CaZrPd2 (P4/mmm)

CaZrPd2 was derived from CaZrIr2 (P4/mmm) by replacing Ir by Pd.

How was it computed?
r2SCAN: meta-GGA DFT (our DFT code), gave the structure
PBEsol: plane-wave DFT (our DFT code), relaxed for itself

Computing times, on virtual CPUs of a shared AMD EPYC server
Method | k-points | One run
r2SCAN (our DFT code) | 11×11×5 | 29 s on 1 CPU
PBEsol (our DFT code) | 11×11×5 | 15 s on 1 CPU
MS0 (VASP) | 11×11×5 | not given
r2SCAN+rVV10 (VASP) | 11×11×5 | not given
HSE06 (our DFT code) | 9×9×4 | 60 s on 2 CPUs
HSEsol (our DFT code) | 9×9×4 | 57 s on 2 CPUs
One run is the wall time to compute the 4-atom cell from scratch, at fixed geometry with those k-points, plus any analysis of its bands, orbitals and charges, which differs between methods.

The plasma energy is the unscreened one, from the bands' slopes on the Fermi surface, which was sampled on a fine grid of its own, and not on the k-mesh. It is not the plasmon's energy, which is shifted by transitions between bands. Among metals that have been measured, Drude fits to optical data mostly come within 10% of such values for simple and noble metals. They are up to about 40% lower for transition metals and their compounds, and lower still for strongly correlated ones. The mean over directions is a root mean square. The resistivity is only the part that phonons cause in a perfect, ordered crystal, by the Boltzmann equation with harmonic phonons and no thermal expansion. In tests, half of 74 compounds measured 1.1 to 2 times r2SCAN's value, or 1.2 to 2.1 times PBEsol's, in part from their defects. A quarter measured more, carbides often several times as much, and a few about a third less than was computed. The mean over directions is the inverse of the mean conductivity, and is near a polycrystal's value.

Where are the atoms?
{"space_group": "P4/mmm (No. 123)", "abc_angstrom": [3.389, 3.389, 7.169], "angles": [90, 90, 90], "sites": [["Ca", "1a", 0, 0, 0], ["Zr", "1b", 0, 0, 0.5], ["Pd", "2h", 0.5, 0.5, 0.2957]]}

What does the calculation predict?
Property | r2SCAN | PBEsol
Formation energy (eV/atom) | −0.698 | −0.668
Volume per atom (Å³) | 20.58 | 20.05
Resistivity from phonons at 300 K (mean over directions), in μΩ cm | 17.5 | 17.6
Drude plasma energy (mean over directions), in eV | 4.65 | 4.57

It has no band gap in r2SCAN. It has none in HSE06 or HSEsol either.

What is known of its stability?
At 0 K, r2SCAN finds no imaginary vibration in a supercell of 128 atoms, though the machine-learned potential SevenNet-l3i5 finds it unstable, with imaginary vibration in a supercell of 64 atoms (down to 44i cm⁻¹).